Relaxed structures from a DFT study of interstitial Ni in As2Se3 (C2/m)

They can include metastable forms and reference structures, such as a clean host or a free molecule. Learned potentials proposed many of the starting structures, and made any amorphous part.

A periodic cell (As20NiSe30, charge +2), relaxed in r2SCAN+rVV10:
51
Lattice="-0.8078 0 9.4708 6.8407 -9.333 0.0162 6.8407 9.333 0.0162" pbc="T T T"
Se 11.872 -0.063 0.241
Se 5.035 5.648 0.227
Se 5.088 -5.684 0.264
Se 5.087 1.934 0.261
Se 5.05 -1.878 0.435
As 9.518 -3.672 1.099
As 9.514 -0.073 1.096
As 2.727 1.835 1.194
As 9.568 3.746 1.217
As 2.819 -1.879 1.405
Se 7.176 -7.437 2.755
Se 7.07 -3.779 2.796
Se 7.07 0.025 2.8
Se 7.178 3.683 2.755
Se 7.009 7.455 2.984
Se 10.241 -1.874 3.067
Se 3.498 -3.734 3.203
Se 3.502 -0.022 3.207
Se 10.457 1.832 3.385
Se 3.616 3.746 3.369
As 8.008 -1.879 4.113
As 8.076 -5.549 4.171
As 1.284 0.047 4.153
As 8.08 1.794 4.174
As 8.12 5.532 4.168
Ni 5.14 7.451 4.602
As 11.316 0.271 5.146
As 4.47 5.304 5.13
As 4.866 -5.53 5.372
As 4.864 1.775 5.37
As 4.87 -1.877 5.467
Se 9.254 -3.774 6.299
Se 9.258 0.022 6.299
Se 2.636 1.791 6.329
Se 9.477 3.791 6.342
Se 2.624 -1.876 6.375
Se 5.802 -7.544 6.535
Se 5.803 3.788 6.533
Se 5.904 7.461 6.834
Se 5.821 -3.725 6.859
Se 5.822 -0.031 6.856
As 10.549 -1.876 7.995
As 10.209 1.89 8.107
As 3.371 3.692 8.093
As 3.42 -3.754 8.177
As 3.416 -0.003 8.172
Se 7.886 -5.656 9.05
Se 7.884 1.902 9.048
Se 7.82 -1.876 9.127
Se 1.05 0.052 9.211
Se 7.891 5.526 9.233

A periodic cell (As20NiSe30, charge +2, atomic moments summing to 1.7 μB), relaxed in r2SCAN+rVV10:
51
Lattice="-0.8078 0 9.4708 6.8407 -9.333 0.0162 6.8407 9.333 0.0162" pbc="T T T"
Ni 6.839 -3.733 0.036
Se 5.06 -5.539 0.262
Se 5.059 -1.927 0.264
Se 11.864 0.01 0.329
Se 5.021 1.858 0.313
Se 5.083 5.6 0.304
As 2.676 -1.927 1.35
As 2.699 1.766 1.34
As 9.662 -3.733 1.37
As 9.543 0.101 1.356
As 9.519 3.795 1.366
Se 7.016 -3.733 2.579
Se 7.054 -7.52 2.658
Se 7.055 0.053 2.656
Se 7.108 3.754 2.703
Se 7.106 7.446 2.702
Se 3.464 -3.733 3.179
Se 3.432 0.009 3.171
Se 10.273 1.857 3.189
Se 10.23 -1.839 3.286
Se 3.39 3.702 3.27
As 7.965 -5.632 3.989
As 7.965 -1.834 3.988
As 1.183 -0.012 4.051
As 8.023 1.878 4.067
As 8.091 5.6 4.119
As 11.693 -0.008 5.447
As 4.851 1.876 5.432
As 4.776 5.6 5.378
As 4.911 -5.628 5.515
As 4.912 -1.837 5.516
Se 2.647 -1.838 6.224
Se 9.487 3.706 6.24
Se 9.408 -3.733 6.328
Se 9.446 0.011 6.336
Se 2.604 1.855 6.32
Se 5.821 -7.519 6.844
Se 5.821 0.053 6.844
Se 5.759 3.753 6.801
Se 5.76 7.446 6.8
Se 5.852 -3.733 6.936
As 3.217 -3.735 8.132
As 3.335 0.104 8.15
As 3.36 3.791 8.14
As 10.204 -1.926 8.156
As 10.175 1.761 8.165
Se 7.814 -5.539 9.246
Se 7.817 -1.929 9.248
Se 1.015 0.011 9.176
Se 7.857 1.853 9.193
Se 7.795 5.599 9.201

A periodic cell (As20NiSe30, charge +4), relaxed in r2SCAN+rVV10:
51
Lattice="-0.8078 0 9.4708 6.8407 -9.333 0.0162 6.8407 9.333 0.0162" pbc="T T T"
Se 11.839 -0.007 0.295
Se 4.993 1.872 0.28
Se 5.033 -5.637 0.36
Se 5.028 -1.829 0.361
Se 4.963 5.601 0.588
As 9.369 -3.728 1.148
As 2.724 -1.922 1.311
As 9.418 0.102 1.321
As 2.569 1.769 1.301
As 9.568 3.785 1.328
Se 7.069 -7.476 2.679
Se 7.066 0.009 2.672
Se 7.047 3.917 2.716
Se 7.041 7.277 2.728
Se 7.072 -3.73 2.853
Se 10.37 -1.874 3.041
Se 3.533 3.738 3.027
Ni 5.094 5.599 3.047
Se 3.551 -3.733 3.16
Se 3.307 0.034 3.253
Se 10.141 1.835 3.278
As 1.039 0.055 4.055
As 7.864 1.818 4.065
As 8.188 -5.47 4.179
As 8.18 -1.987 4.172
As 8.195 5.597 4.158
As 4.902 -5.604 5.428
As 4.901 -1.864 5.429
As 11.71 0.014 5.411
As 4.869 1.852 5.397
As 4.874 5.597 5.397
Se 9.364 -3.733 6.004
Se 2.661 -1.876 6.314
Se 9.504 3.738 6.331
Se 9.472 -0.072 6.372
Se 2.626 1.94 6.353
Se 5.871 3.768 6.675
Se 5.871 7.426 6.673
Se 5.805 -7.497 6.819
Se 5.839 -3.733 6.804
Se 5.802 0.029 6.822
As 3.378 -3.735 8.115
As 10.153 -1.714 8.232
As 3.388 -0.043 8.199
As 10.235 1.907 8.213
As 3.309 3.583 8.221
Se 7.828 -5.657 9.107
Se 7.831 -1.805 9.108
Se 1.003 -0.061 9.174
Se 7.847 1.927 9.194
Se 7.884 5.595 9.202

A periodic cell (As20NiSe30), relaxed in r2SCAN+rVV10:
51
Lattice="-0.8078 0 9.4708 6.8407 -9.333 0.0162 6.8407 9.333 0.0162" pbc="T T T"
Se 5.068 5.646 0.238
Se 4.977 -5.577 0.323
Se 11.865 0.015 0.283
Se 5.023 1.854 0.305
Se 4.974 -1.879 0.392
As 9.563 -3.677 1.19
As 9.514 0.022 1.197
As 2.679 1.845 1.231
As 2.718 -1.898 1.337
As 9.499 3.72 1.349
Se 7.093 -7.425 2.741
Se 7.09 -3.724 2.748
Se 7.067 -0.03 2.759
Se 7.058 3.747 2.771
Se 7 7.481 2.915
Se 10.266 -1.821 3.144
Se 3.444 -3.728 3.168
Se 3.455 0.001 3.18
Se 10.274 1.886 3.198
Se 3.489 3.702 3.25
As 8.036 -5.575 4.089
As 8.016 -1.869 4.125
As 1.26 0.061 4.126
As 8.053 1.846 4.087
As 8.078 5.582 4.159
Ni 5.242 7.264 4.532
As 4.582 5.207 5.089
As 11.678 0.116 5.396
As 4.888 1.766 5.449
As 4.901 -5.543 5.477
As 4.84 -1.867 5.451
Se 9.379 -3.776 6.315
Se 2.572 -1.838 6.269
Se 9.428 0.03 6.29
Se 2.631 1.849 6.314
Se 9.453 3.766 6.303
Se 5.824 3.651 6.704
Se 5.852 7.677 6.761
Se 5.84 -7.288 6.872
Se 5.796 -3.68 6.85
Se 5.814 -0.061 6.864
As 10.352 -1.851 8.03
As 3.397 3.733 8.134
As 3.292 -3.761 8.183
As 3.343 0.004 8.182
As 10.208 1.884 8.164
Se 7.892 -5.592 9.101
Se 7.843 1.885 9.127
Se 7.843 -1.88 9.175
Se 1.011 0.041 9.176
Se 7.822 5.606 9.188

A periodic cell (As20NiSe30, charge +1, atomic moments summing to 0.9 μB), relaxed in r2SCAN+rVV10:
51
Lattice="-0.8078 0 9.4708 6.8407 -9.333 0.0162 6.8407 9.333 0.0162" pbc="T T T"
Se 5.076 5.64 0.233
Se 4.969 -5.563 0.336
Se 11.866 0.028 0.285
Se 5.018 1.849 0.308
Se 4.938 -1.877 0.401
As 9.581 -3.705 1.176
As 9.523 0.068 1.202
As 2.661 1.822 1.227
As 2.693 -1.904 1.329
As 9.481 3.738 1.346
Se 7.088 -7.417 2.745
Se 7.113 -3.716 2.738
Se 7.085 -0.05 2.738
Se 7.042 3.745 2.763
Se 6.949 7.473 2.957
Se 10.296 -1.819 3.098
Se 3.42 -3.731 3.176
Se 3.423 -0.006 3.187
Se 10.263 1.871 3.169
Se 3.502 3.693 3.234
As 8.037 -5.57 4.081
As 8.082 -1.869 4.108
As 1.242 0.073 4.147
As 8.039 1.835 4.064
As 8.07 5.556 4.169
Ni 5.194 7.284 4.62
As 4.598 5.117 5.092
As 4.823 -1.876 5.438
As 4.883 1.714 5.439
As 4.916 -5.519 5.473
As 11.71 0.213 5.453
Se 9.407 -3.779 6.286
Se 2.566 -1.843 6.279
Se 9.448 0.055 6.294
Se 2.627 1.841 6.308
Se 9.468 3.768 6.294
Se 5.819 3.606 6.7
Se 5.803 -3.673 6.839
Se 5.89 7.738 6.778
Se 5.839 -7.257 6.917
Se 5.811 -0.086 6.858
As 10.328 -1.835 8.051
As 3.289 -3.754 8.175
As 3.336 -0.006 8.171
As 10.2 1.917 8.193
As 3.403 3.704 8.154
Se 7.893 -5.602 9.1
Se 7.922 -1.886 9.103
Se 7.831 1.9 9.133
Se 1.004 0.037 9.168
Se 7.821 5.605 9.168

A periodic cell (As20NiSe30, charge +3, atomic moments summing to 1 μB), relaxed in r2SCAN+rVV10:
51
Lattice="-0.8078 0 9.4708 6.8407 -9.333 0.0162 6.8407 9.333 0.0162" pbc="T T T"
Se 5.062 -5.612 0.312
Se 5.056 -1.851 0.315
Se 11.846 0.007 0.313
Se 4.998 1.86 0.297
Se 4.976 5.6 0.574
As 9.404 -3.729 1.18
As 2.752 -1.905 1.275
As 9.431 0.101 1.319
As 2.574 1.768 1.309
As 9.599 3.772 1.288
Se 7.051 -7.456 2.707
Se 7.05 -0.012 2.7
Se 7.074 3.885 2.717
Se 7.067 7.302 2.719
Se 7.057 -3.731 2.847
Se 10.345 -1.841 3.123
Se 3.51 3.708 3.109
Ni 5.102 5.6 3.066
Se 3.564 -3.735 3.181
Se 3.321 0.044 3.261
Se 10.164 1.818 3.28
As 1.048 0.035 4.046
As 7.889 1.834 4.061
As 8.158 -5.488 4.181
As 8.137 -1.954 4.159
As 8.212 5.598 4.156
As 4.86 -5.605 5.389
As 4.858 -1.862 5.391
As 11.707 0.011 5.422
As 4.865 1.854 5.41
As 4.845 5.598 5.435
Se 9.374 -3.732 6.069
Se 2.632 -1.868 6.292
Se 9.475 3.731 6.308
Se 9.459 -0.055 6.394
Se 2.614 1.923 6.374
Se 5.825 -3.733 6.742
Se 5.849 3.755 6.69
Se 5.85 7.44 6.69
Se 5.819 -7.487 6.784
Se 5.812 0.019 6.792
As 3.371 -3.734 8.077
As 10.151 -1.721 8.239
As 3.406 -0.039 8.192
As 10.25 1.908 8.202
As 3.301 3.587 8.225
Se 7.822 -5.642 9.116
Se 7.828 -1.825 9.112
Se 1.01 -0.075 9.165
Se 7.86 1.94 9.175
Se 7.902 5.597 9.186

A periodic cell (As20NiSe30, charge +4), relaxed in r2SCAN+rVV10:
51
Lattice="-0.8078 0 9.4708 6.8407 -9.333 0.0162 6.8407 9.333 0.0162" pbc="T T T"
Ni 6.841 -3.734 0.028
Se 5.13 -5.465 0.226
Se 5.13 -2.005 0.226
Se 11.865 0.045 0.316
Se 5.027 1.825 0.303
Se 5.078 5.6 0.299
As 2.695 -1.94 1.31
As 2.681 1.766 1.337
As 9.541 3.809 1.331
As 9.639 -3.734 1.411
As 9.522 0.101 1.353
Se 7.027 -3.736 2.508
Se 7.054 -7.519 2.643
Se 7.052 0.05 2.64
Se 7.167 3.745 2.61
Se 7.169 7.456 2.607
Se 3.448 -3.731 3.14
Se 3.424 0.051 3.128
Se 10.264 1.814 3.144
Se 10.207 -1.867 3.32
Se 3.369 3.729 3.296
As 7.949 -5.641 3.973
As 7.944 -1.827 3.971
As 1.172 -0.011 4.019
As 8.009 1.876 4.031
As 8.073 5.599 4.08
As 4.788 5.601 5.412
As 4.936 -5.638 5.538
As 4.931 -1.828 5.539
As 11.706 -0.004 5.488
As 4.862 1.873 5.469
Se 2.669 -1.869 6.198
Se 9.513 3.737 6.207
Se 9.421 -3.735 6.366
Se 9.451 0.061 6.376
Se 2.609 1.805 6.36
Se 5.829 -7.516 6.868
Se 5.824 0.051 6.866
Se 5.699 3.744 6.894
Se 5.701 7.455 6.891
Se 5.847 -3.732 7.01
As 3.238 -3.733 8.092
As 10.178 -1.936 8.188
As 3.354 0.101 8.155
As 10.195 1.765 8.168
As 3.341 3.802 8.174
Se 1.008 0.044 9.186
Se 7.854 1.819 9.203
Se 7.795 5.598 9.196
Se 7.746 -5.461 9.286
Se 7.746 -2.003 9.286

A periodic cell (As20NiSe30, charge +4), relaxed in r2SCAN+rVV10:
51
Lattice="-0.8078 0 9.4708 6.8407 -9.333 0.0162 6.8407 9.333 0.0162" pbc="T T T"
Se 5.165 5.65 0.238
Se 5.016 -5.475 0.339
Se 4.993 -1.801 0.252
Se 4.959 1.82 0.294
Se 11.724 -0.251 0.517
As 9.356 0.156 1.041
Ni 10.349 -2.174 1.211
As 2.6 -1.907 1.303
As 9.5 3.833 1.277
As 2.627 1.7 1.363
As 9.168 -4.055 1.671
Se 6.963 3.72 2.503
Se 7.133 -0.035 2.719
Se 7.054 7.414 2.662
Se 7.169 -3.516 2.816
Se 7.142 -7.575 2.934
Se 10.177 1.749 3
Se 3.317 -3.825 3.145
Se 3.481 -0.089 3.102
Se 3.498 3.735 3.179
Se 10.494 -1.768 3.462
As 7.934 1.92 3.912
As 7.879 5.494 3.98
As 1.291 -0.179 4.134
As 8.178 -1.782 4.252
As 8.277 -5.99 4.448
As 4.82 5.692 5.339
As 4.925 -1.864 5.437
As 11.843 0.13 5.383
As 4.885 1.919 5.426
As 5.092 -5.546 5.483
Se 2.532 1.836 6.083
Se 9.407 -3.657 6.242
Se 2.649 -1.952 6.189
Se 9.577 0.123 6.239
Se 9.618 3.646 6.339
Se 5.872 7.549 6.663
Se 5.761 0.043 6.815
Se 5.973 -7.342 6.87
Se 5.892 -3.668 6.892
Se 5.682 3.724 6.886
As 10.176 -1.762 7.89
As 10.252 2.063 8.14
As 3.343 -3.689 8.168
As 3.296 -0.063 8.208
As 3.401 3.845 8.334
Se 7.88 -1.758 8.938
Se 7.862 1.959 8.988
Se 7.829 5.623 9.077
Se 0.929 -0.021 9.216
Se 7.724 -5.497 9.382

A periodic cell (As20NiSe30, charge +3, atomic moments summing to 1 μB), relaxed in r2SCAN+rVV10:
51
Lattice="-0.8078 0 9.4708 6.8407 -9.333 0.0162 6.8407 9.333 0.0162" pbc="T T T"
Ni 6.82 7.497 0.059
Se 11.922 -0.079 0.242
Se 5.079 5.735 0.228
Se 5.013 -5.614 0.298
Se 5.067 -1.836 0.307
Se 5.014 1.947 0.294
As 9.52 -3.627 1.322
As 9.517 -0.041 1.316
As 2.785 -1.837 1.392
As 2.686 2 1.351
As 9.523 3.659 1.366
Se 7.053 -7.391 2.648
Se 7.103 -3.687 2.645
Se 7.109 0.011 2.642
Se 7.052 3.715 2.649
Se 7.023 7.496 2.613
Se 10.268 -1.834 3.151
Se 10.247 1.91 3.164
Se 3.405 3.752 3.15
Se 3.385 -3.727 3.309
Se 3.383 0.041 3.314
As 7.991 -5.548 4.037
As 1.113 0.074 3.997
As 7.994 1.873 4.038
As 7.956 5.584 4.012
As 8.047 -1.84 4.085
As 4.845 -5.561 5.447
As 4.735 -1.836 5.37
As 4.846 1.888 5.446
As 11.744 0.068 5.514
As 4.901 5.592 5.495
Se 9.473 -3.71 6.209
Se 9.476 0.039 6.211
Se 2.597 1.929 6.339
Se 2.546 -1.84 6.357
Se 9.439 3.728 6.361
Se 5.806 -7.39 6.848
Se 5.708 -3.686 6.839
Se 5.715 0.012 6.833
Se 5.81 3.718 6.847
Se 5.816 7.496 6.914
As 10.075 -1.837 8.085
As 10.175 1.997 8.147
As 3.333 3.662 8.125
As 3.349 -3.642 8.167
As 3.349 -0.031 8.163
Se 7.852 -5.627 9.201
Se 7.791 -1.839 9.176
Se 7.848 1.945 9.195
Se 0.928 -0.081 9.277
Se 7.765 5.742 9.294

A periodic cell (As20NiSe30, charge +2, atomic moments summing to 1.7 μB), relaxed in r2SCAN+rVV10:
51
Lattice="-0.8078 0 9.4708 6.8407 -9.333 0.0162 6.8407 9.333 0.0162" pbc="T T T"
Se 5.009 -5.588 0.292
Se 11.891 0.024 0.331
Se 4.967 1.912 0.278
Se 4.984 5.596 0.292
Se 4.982 -1.83 0.439
As 2.566 -1.878 1.146
As 9.521 -3.668 1.287
As 9.595 -0.019 1.296
As 2.606 1.964 1.286
As 9.49 3.667 1.275
Se 7.058 -0.087 2.708
Se 7.064 3.799 2.715
Se 7.096 -7.493 2.836
Se 7.047 -3.557 2.802
Se 7.081 7.459 2.808
Se 3.537 -3.747 3.109
Ni 5.111 -1.83 3.076
Se 3.524 0.053 3.128
Se 10.396 -1.841 3.152
Se 10.185 1.91 3.247
Se 3.417 3.743 3.182
As 8.192 -1.833 4.126
As 7.925 1.917 4.056
As 8.135 5.666 4.119
As 8.085 -5.689 4.191
As 1.324 -0.084 4.158
As 4.882 -5.592 5.393
As 11.711 0.029 5.413
As 4.808 1.904 5.37
As 4.851 5.628 5.39
As 4.878 -1.841 5.499
Se 2.592 -1.863 6.161
Se 2.55 1.87 6.247
Se 9.442 -3.681 6.27
Se 9.475 0.038 6.297
Se 9.476 3.764 6.333
Se 5.823 0.062 6.743
Se 5.826 7.486 6.746
Se 5.846 -7.438 6.773
Se 5.858 -3.725 6.754
Se 5.762 3.746 6.774
As 3.323 -3.836 8.144
As 10.189 -1.833 8.108
As 3.317 3.79 8.139
As 10.241 1.85 8.181
As 3.335 0.066 8.26
Se 7.876 -1.823 9.145
Se 0.983 0.031 9.105
Se 7.878 1.861 9.145
Se 7.832 5.574 9.087
Se 7.808 -5.547 9.177

A periodic cell (As20NiSe30, charge +2, atomic moments summing to 1.6 μB), relaxed in r2SCAN+rVV10:
51
Lattice="-0.8078 0 9.4708 6.8407 -9.333 0.0162 6.8407 9.333 0.0162" pbc="T T T"
Se 5.008 -1.912 0.263
Se 5.03 1.85 0.309
Se 5.014 5.554 0.342
Se 4.948 -5.563 0.36
Se 11.781 0.039 0.388
As 9.516 -3.787 1.275
As 2.656 -1.859 1.314
As 2.709 1.91 1.304
As 9.461 3.778 1.303
As 9.412 -0.031 1.376
Se 6.987 -3.904 2.613
Se 7.067 -7.502 2.656
Se 6.963 -0.235 2.664
Se 7.08 7.543 2.651
Se 7.049 3.807 2.913
Se 3.414 -3.703 3.151
Se 10.267 -1.906 3.164
Se 3.451 -0.004 3.191
Se 10.362 1.896 3.187
Se 3.39 3.717 3.196
As 7.995 -2.052 3.932
As 7.958 -5.669 4.041
As 1.202 0.027 4.053
As 8.036 5.77 4.115
As 8.346 2.325 4.361
Ni 7.617 0.166 4.873
As 4.806 -5.627 5.337
As 4.716 -1.916 5.284
As 4.744 1.92 5.305
As 11.621 -0.017 5.364
As 4.831 5.62 5.42
Se 9.287 3.759 6.168
Se 9.437 -3.725 6.343
Se 2.539 -1.839 6.258
Se 2.556 1.876 6.293
Se 9.404 -0.06 6.401
Se 5.85 0.002 6.53
Se 5.739 -7.47 6.689
Se 5.701 -3.799 6.718
Se 5.792 3.722 6.735
Se 5.788 7.504 6.74
As 3.358 3.711 8.126
As 3.328 -3.652 8.228
As 10.183 -1.957 8.239
As 3.291 0.062 8.167
As 10.141 1.824 8.306
Se 7.859 -5.622 9.147
Se 1.043 0.023 9.104
Se 7.856 -1.901 9.175
Se 7.806 1.835 9.215
Se 7.802 5.622 9.209

A periodic cell (As20NiSe30, charge +1, atomic moments summing to 0.9 μB), relaxed in r2SCAN+rVV10:
51
Lattice="-0.8078 0 9.4708 6.8407 -9.333 0.0162 6.8407 9.333 0.0162" pbc="T T T"
Se 5.023 -5.588 0.301
Se 5.003 -1.853 0.293
Se 11.851 0.041 0.346
Se 4.976 1.84 0.318
Se 4.998 5.595 0.372
As 9.529 0.035 1.246
As 2.649 1.826 1.225
As 9.502 -3.726 1.255
As 2.695 -1.909 1.371
As 9.558 3.78 1.378
Se 6.965 -3.733 2.63
Se 7.02 0.044 2.729
Se 7.016 -7.502 2.751
Se 7.097 3.715 2.812
Se 7.088 7.473 2.817
Se 3.498 -3.729 3.194
Se 3.388 3.77 3.218
Se 10.19 -1.925 3.318
Se 3.458 0.038 3.338
Se 10.31 1.829 3.382
As 7.915 -5.577 4.029
As 7.857 -1.874 4.032
As 8.075 5.6 4.149
As 1.209 0.038 4.156
As 8.047 1.832 4.17
Ni 10.251 -3.786 4.721
As 4.691 -5.602 5.398
As 4.686 -1.862 5.401
As 11.582 0.035 5.37
As 4.743 1.841 5.37
As 5.505 5.596 5.489
Se 2.467 -1.865 6.339
Se 2.547 1.936 6.306
Se 9.405 -0.05 6.352
Se 9.321 3.724 6.363
Se 9.114 -3.706 6.627
Se 5.718 -7.46 6.745
Se 5.643 -3.727 6.833
Se 5.701 -0.002 6.756
Se 5.838 3.686 6.931
Se 5.844 7.498 6.923
As 3.349 3.773 8.14
As 3.332 -3.735 8.162
As 10.212 -1.905 8.15
As 3.329 -0.002 8.192
As 10.201 1.859 8.208
Se 7.852 -5.638 9.182
Se 7.872 -1.807 9.176
Se 0.978 -0.002 9.222
Se 7.846 1.853 9.246
Se 7.801 5.588 9.349

A periodic cell (As20NiSe30, charge +1, atomic moments summing to 0.8 μB), relaxed in r2SCAN+rVV10:
51
Lattice="-0.8078 0 9.4708 6.8407 -9.333 0.0162 6.8407 9.333 0.0162" pbc="T T T"
Se 5.049 5.614 0.236
Se 5.073 -5.636 0.276
Se 11.887 -0.029 0.253
Se 5.073 1.886 0.273
Se 5.028 -1.878 0.414
As 9.525 -3.682 1.133
As 9.521 -0.066 1.133
As 2.72 1.818 1.209
As 9.562 3.764 1.233
As 2.79 -1.875 1.372
Se 7.158 -7.445 2.755
Se 7.09 -3.782 2.785
Se 7.09 0.027 2.786
Se 7.159 3.695 2.758
Se 7.013 7.457 2.949
Se 10.248 -1.876 3.078
Se 3.484 -3.727 3.181
Se 3.485 -0.026 3.182
Se 3.572 3.708 3.341
Se 10.411 1.868 3.355
As 8.018 -1.878 4.102
As 1.275 0.033 4.144
As 8.086 -5.58 4.161
As 8.089 1.824 4.162
As 8.116 5.548 4.163
Ni 5.194 7.452 4.561
As 11.395 0.286 5.128
As 4.55 5.287 5.108
As 4.849 -5.535 5.387
As 4.85 1.779 5.386
As 4.869 -1.878 5.468
Se 9.339 -3.77 6.296
Se 2.611 -1.876 6.334
Se 9.339 0.018 6.296
Se 2.615 1.801 6.32
Se 9.454 3.78 6.332
Se 5.801 -7.478 6.597
Se 5.802 3.723 6.595
Se 5.864 7.462 6.833
Se 5.81 -3.715 6.859
Se 5.811 -0.041 6.86
As 10.528 -1.876 7.986
As 10.222 1.87 8.131
As 3.384 3.709 8.114
As 3.393 -3.759 8.168
As 3.395 0.002 8.165
Se 7.889 -5.644 9.07
Se 7.887 1.889 9.073
Se 7.802 -1.878 9.181
Se 1.037 0.039 9.198
Se 7.876 5.539 9.218

A periodic cell (As20NiSe30), relaxed in r2SCAN+rVV10:
51
Lattice="-0.8078 0 9.4708 6.8407 -9.333 0.0162 6.8407 9.333 0.0162" pbc="T T T"
Se 5.138 -5.554 0.272
Se 5.032 -1.759 0.29
Se 11.9 0.002 0.381
Se 4.895 1.914 0.412
Se 4.892 5.56 0.418
As 2.715 -1.931 1.242
As 9.662 3.802 1.183
As 9.57 -0.011 1.275
As 2.59 1.809 1.347
As 9.313 -3.756 1.503
Se 7.043 7.36 2.633
Se 6.855 -3.449 2.732
Se 7.066 0.226 2.681
Se 7.106 3.739 2.695
Se 6.998 -7.643 2.875
Se 3.398 -0.015 3.135
Se 3.454 -3.663 3.151
Se 10.158 -1.832 3.22
Se 3.279 3.76 3.219
Se 10.379 1.868 3.29
As 7.869 -1.695 4.033
As 8.041 5.585 4.021
As 1.178 -0.202 4.051
As 8.064 1.959 4.091
As 8.073 -6.011 4.421
Ni 6.453 -4.475 4.764
As 4.817 -6.001 5.083
As 4.799 1.962 5.407
As 4.993 -1.699 5.471
As 11.693 -0.197 5.451
As 4.823 5.587 5.479
Se 2.483 1.866 6.207
Se 2.705 -1.834 6.285
Se 9.603 3.764 6.28
Se 9.411 -3.658 6.35
Se 9.475 -0.015 6.371
Se 5.875 -7.643 6.631
Se 6.015 -3.447 6.78
Se 5.798 0.225 6.814
Se 5.764 3.74 6.8
Se 5.823 7.361 6.868
As 3.553 -3.764 8
As 3.298 -0.015 8.227
As 10.28 1.81 8.153
As 10.153 -1.93 8.265
As 3.208 3.801 8.319
Se 0.968 0 9.122
Se 7.975 1.911 9.088
Se 7.976 5.559 9.082
Se 7.733 -5.555 9.233
Se 7.837 -1.764 9.213

A periodic cell (As40NiSe60, charge +3, atomic moments summing to 1 μB), relaxed in r2SCAN+rVV10:
101
Lattice="-13.6814 0 -0.0324 -6.0329 9.333 -9.487 -6.0329 -9.333 -9.487" pbc="T T T"
Se -13.956 0.002 -18.647
As -16.318 0.023 -17.663
Se -11.905 -1.84 -16.264
Se -18.755 0.015 -16.27
Se -11.891 1.913 -16.208
Se -22.367 0.005 -15.854
Se -15.524 -1.872 -15.826
Se -15.575 1.848 -15.773
As -10.935 -3.715 -14.885
As -17.749 -1.873 -14.894
As -10.914 0.03 -14.868
As -17.804 1.859 -14.868
As -10.859 3.795 -14.811
As -14.162 -3.737 -13.595
As -20.987 -1.869 -13.604
As -14.13 -0.007 -13.572
As -21.01 1.851 -13.622
As -14.14 3.733 -13.6
Se -16.384 -3.72 -12.664
Se -9.548 1.867 -12.652
Se -16.374 3.734 -12.678
Se -9.53 5.608 -12.72
Se -9.539 -5.578 -12.635
Se -9.537 -1.868 -12.639
Se -16.372 -0.033 -12.613
Se -13.151 -5.607 -12.215
Se -19.992 -3.737 -12.236
Se -13.15 -1.875 -12.207
Se -20.005 -0.004 -12.23
Se -13.153 1.863 -12.197
Se -19.949 3.706 -12.239
Se -13.165 5.602 -12.212
As -8.78 -7.471 -10.8
As -15.614 -5.665 -10.817
As -8.761 -3.735 -10.828
As -15.618 -1.797 -10.819
As -8.78 0.009 -10.799
As -15.584 1.907 -10.785
As -15.62 5.604 -10.805
As -8.783 3.718 -10.748
As -8.78 7.495 -10.738
Se -17.98 -5.605 -9.9
Se -17.985 -1.857 -9.9
Se -11.119 -7.455 -9.819
Se -11.103 -3.734 -9.834
Se -11.122 -0.012 -9.821
Se -17.971 1.882 -9.845
Se -11.121 3.73 -9.823
Se -17.975 5.605 -9.838
Se -11.117 7.474 -9.814
Se -14.757 -7.487 -9.183
Se -7.906 -5.602 -9.154
Se -7.913 -1.84 -9.155
Se -14.756 0.035 -9.179
Se -7.928 1.882 -9.158
Se -14.75 3.758 -9.174
Se -14.752 7.462 -9.177
Se -7.92 5.607 -9.147
Se -14.786 -3.725 -9.02
As -17.223 -3.723 -8.36
As -17.128 -7.519 -8.255
As -17.12 0.068 -8.254
As -10.216 -5.577 -8.233
As -10.219 -1.878 -8.234
As -10.287 1.86 -8.183
As -17.111 3.768 -8.206
As -10.26 5.606 -8.181
As -17.112 7.45 -8.197
Se -12.727 1.882 -6.775
Se -5.872 3.741 -6.776
Se -12.72 5.616 -6.78
Se -12.737 -5.473 -6.737
Se -5.893 -3.717 -6.672
Se -12.746 -1.977 -6.726
Se -5.87 -0.017 -6.718
Se -16.278 -5.638 -6.373
Ni -14.708 -3.724 -6.434
Se -16.293 -1.819 -6.373
Se -16.339 1.868 -6.363
Se -16.344 5.599 -6.353
Se -9.393 -3.731 -6.34
Se -9.555 0.022 -6.282
Se -9.495 3.73 -6.337
As -11.776 0.034 -5.374
As -4.888 1.871 -5.383
As -11.719 3.768 -5.405
As -11.565 -3.723 -5.325
As -4.855 -1.892 -5.333
As -8.115 -1.868 -4.112
As -14.982 0.011 -4.134
As -8.107 1.864 -4.088
As -14.955 3.731 -4.12
As -14.9 -3.732 -3.998
Se -10.352 -1.858 -3.191
Se -3.517 0.019 -3.153
Se -10.348 1.923 -3.125
Se -13.919 -1.841 -2.749
Se -7.127 -0.003 -2.708
Se -13.972 1.87 -2.748
As -9.553 -0.029 -1.297
Se -11.941 -0.01 -0.349
